Relaxed structures: Cs2CrF6

Films of Cs2CrF6 with (110) faces were cut to different thicknesses. Each has the bulk's composition, and bare surfaces. The in-plane lattice was held at the bulk's, and all atoms relaxed.

Cs2CrF6 (Fm-3m), spin-polarized, relaxed in r2SCAN (our DFT code) (doubtful: the cells may differ in a second way, such as a distortion that only some of them made, so their differences needn't come from the stated change):
{"group": "Fm-3m", "cell": {"a": 8.943}, "sites": [["Cr", "4a", 0, 0, 0], ["Cs", "8c", 0.25, 0.25, 0.25], ["F", "24e", 0, 0, 0.2046]]}

Cs2CrF6 (Fm-3m), spin-polarized, relaxed in PBEsol (our DFT code):
{"group": "Fm-3m", "cell": {"a": 8.902}, "sites": [["Cr", "4a", 0, 0, 0], ["Cs", "8c", 0.25, 0.25, 0.25], ["F", "24e", 0, 0, 0.2054]]}

Cs2CrF6 (Fm-3m), spin-polarized, relaxed in BLYP (SIESTA):
{"group": "Fm-3m", "cell": {"a": 9.186}, "sites": [["Cr", "4a", 0, 0, 0], ["Cs", "8c", 0.25, 0.25, 0.25], ["F", "24e", 0, 0, 0.2028]]}

The (110) surface of Cs2CrF6 (Fm-3m), 6.3 Å film, spin-polarized, relaxed in r2SCAN (our DFT code) (doubtful: the cells may differ in a second way, such as a distortion that only some of them made, so their differences needn't come from the stated change):
18
Lattice="6.3244 0 0 0 8.9441 0 0 0 18.7331" pbc="T T F"
F 1.837 4.472 6.656
F 4.488 4.472 6.656
Cs 0 2.326 7.859
F 3.162 2.609 7.903
Cr 3.162 4.472 7.857
F 3.162 6.335 7.903
Cs 0 6.618 7.859
F 1.898 4.472 9.2
F 4.427 4.472 9.2
F 1.264 0 9.533
F 5.06 0 9.533
F 0 1.863 10.83
F 0 7.081 10.83
Cr 0 0 10.876
Cs 3.162 2.146 10.874
Cs 3.162 6.798 10.874
F 1.325 0 12.077
F 4.999 0 12.077

The (110) surface of Cs2CrF6 (Fm-3m), 6.3 Å film, spin-polarized, relaxed in PBEsol (our DFT code):
18
Lattice="6.2943 0 0 0 8.9015 0 0 0 18.7331" pbc="T T F"
F 1.819 4.451 6.684
F 4.475 4.451 6.684
Cs 0 2.35 7.856
F 3.147 2.616 7.947
Cr 3.147 4.451 7.907
F 3.147 6.286 7.947
Cs 0 6.551 7.856
F 1.864 4.451 9.243
F 4.431 4.451 9.243
F 1.284 0 9.491
F 5.011 0 9.491
Cr 0 0 10.827
F 0 1.835 10.786
F 0 7.067 10.786
Cs 3.147 2.101 10.877
Cs 3.147 6.801 10.877
F 1.328 0 12.049
F 4.966 0 12.049

The (110) surface of Cs2CrF6 (Fm-3m), 6.3 Å film, spin-polarized, relaxed in BLYP (SIESTA):
18
Lattice="6.4961 0 0 0 9.1869 0 0 0 18.7331" pbc="T T F"
F 1.892 4.593 6.655
F 4.604 4.593 6.655
Cs 0 2.4 7.822
Cs 0 6.787 7.822
F 3.248 2.697 7.918
Cr 3.248 4.593 7.872
F 3.248 6.49 7.918
F 1.962 4.593 9.242
F 4.534 4.593 9.242
F 1.286 0 9.491
F 5.21 0 9.491
F 0 1.897 10.815
F 0 7.29 10.815
Cr 0 0 10.861
Cs 3.248 2.194 10.911
Cs 3.248 6.993 10.911
F 1.356 0 12.078
F 5.14 0 12.078

The (110) surface of Cs2CrF6 (Fm-3m), 9.4 Å film, spin-polarized, relaxed in r2SCAN (our DFT code) (doubtful: the cells may differ in a second way, such as a distortion that only some of them made, so their differences needn't come from the stated change):
27
Lattice="6.3244 0 0 0 8.9441 0 0 0 21.8803" pbc="T T F"
F 1.841 4.472 6.534
F 4.484 4.472 6.534
Cr 3.162 4.472 7.771
Cs 0 2.385 7.865
F 3.162 2.657 7.869
F 3.162 6.287 7.869
Cs 0 6.559 7.865
F 1.851 4.472 9.102
F 4.473 4.472 9.102
F 1.277 0 9.651
F 5.047 0 9.651
Cr 0 0 10.94
F 0 1.861 10.94
Cs 3.162 2.301 10.94
Cs 3.162 6.643 10.94
F 0 7.083 10.94
F 1.277 0 12.229
F 5.047 0 12.229
F 1.851 4.472 12.778
F 4.473 4.472 12.778
Cs 0 2.385 14.015
F 3.162 2.657 14.011
F 3.162 6.287 14.011
Cs 0 6.559 14.015
Cr 3.162 4.472 14.109
F 1.841 4.472 15.346
F 4.484 4.472 15.346

The (110) surface of Cs2CrF6 (Fm-3m), 9.4 Å film, spin-polarized, relaxed in PBEsol (our DFT code):
27
Lattice="6.2943 0 0 0 8.9015 0 0 0 21.8803" pbc="T T F"
F 1.817 4.451 6.62
F 4.477 4.451 6.62
Cr 3.147 4.451 7.831
Cs 0 2.34 7.926
F 3.147 2.62 7.878
F 3.147 6.281 7.878
Cs 0 6.561 7.926
F 1.86 4.451 9.157
F 4.434 4.451 9.157
F 1.289 0 9.628
F 5.006 0 9.628
Cr 0 0 10.94
F 0 1.846 10.94
Cs 3.147 2.205 10.94
Cs 3.147 6.696 10.94
F 0 7.056 10.94
F 1.289 0 12.252
F 5.006 0 12.252
F 1.86 4.451 12.724
F 4.434 4.451 12.724
Cs 0 2.34 13.954
F 3.147 2.62 14.002
Cr 3.147 4.451 14.049
F 3.147 6.281 14.002
Cs 0 6.561 13.954
F 1.817 4.451 15.26
F 4.477 4.451 15.26

The (110) surface of Cs2CrF6 (Fm-3m), 12.6 Å film, spin-polarized, relaxed in r2SCAN (our DFT code) (doubtful: the cells may differ in a second way, such as a distortion that only some of them made, so their differences needn't come from the stated change):
36
Lattice="6.3244 0 0 0 8.9441 0 0 0 25.0275" pbc="T T F"
F 1.843 4.472 6.574
F 4.482 4.472 6.574
Cs 0 2.38 7.833
Cr 3.162 4.472 7.818
Cs 0 6.564 7.833
F 3.162 2.658 7.907
F 3.162 6.286 7.907
F 1.853 4.472 9.146
F 4.472 4.472 9.146
F 1.278 0 9.565
F 5.046 0 9.565
Cr 0 0 10.854
F 0 1.861 10.863
F 0 7.084 10.863
Cs 3.162 2.276 10.976
Cs 3.162 6.668 10.976
F 1.284 0 12.134
F 5.04 0 12.134
F 1.878 4.472 12.893
F 4.446 4.472 12.893
Cs 0 2.196 14.052
Cs 0 6.748 14.052
F 3.162 2.612 14.164
Cr 3.162 4.472 14.173
F 3.162 6.333 14.164
F 1.884 4.472 15.463
F 4.44 4.472 15.463
F 1.309 0 15.881
F 5.015 0 15.881
F 0 1.814 17.12
F 0 7.13 17.12
Cr 0 0 17.21
Cs 3.162 2.092 17.194
Cs 3.162 6.852 17.194
F 1.319 0 18.454
F 5.005 0 18.454

The (110) surface of Cs2CrF6 (Fm-3m), 12.6 Å film, spin-polarized, relaxed in PBEsol (our DFT code):
36
Lattice="6.2943 0 0 0 8.9015 0 0 0 25.0275" pbc="T T F"
F 1.821 4.451 6.643
F 4.473 4.451 6.643
Cs 0 2.344 7.9
F 3.147 2.627 7.912
Cr 3.147 4.451 7.864
F 3.147 6.274 7.912
Cs 0 6.558 7.9
F 1.857 4.451 9.185
F 4.438 4.451 9.185
F 1.286 0 9.561
F 5.008 0 9.561
Cr 0 0 10.87
F 0 1.839 10.876
F 0 7.062 10.876
Cs 3.147 2.226 10.997
Cs 3.147 6.675 10.997
F 1.296 0 12.164
F 4.998 0 12.164
F 1.851 4.451 12.863
F 4.443 4.451 12.863
Cs 0 2.224 14.03
Cs 0 6.677 14.03
F 3.147 2.611 14.152
Cr 3.147 4.451 14.157
F 3.147 6.29 14.152
F 1.861 4.451 15.466
F 4.434 4.451 15.466
F 1.29 0 15.843
F 5.004 0 15.843
F 0 1.823 17.116
Cs 3.147 2.107 17.127
Cs 3.147 6.794 17.127
F 0 7.078 17.116
Cr 0 0 17.164
F 1.326 0 18.384
F 4.968 0 18.384
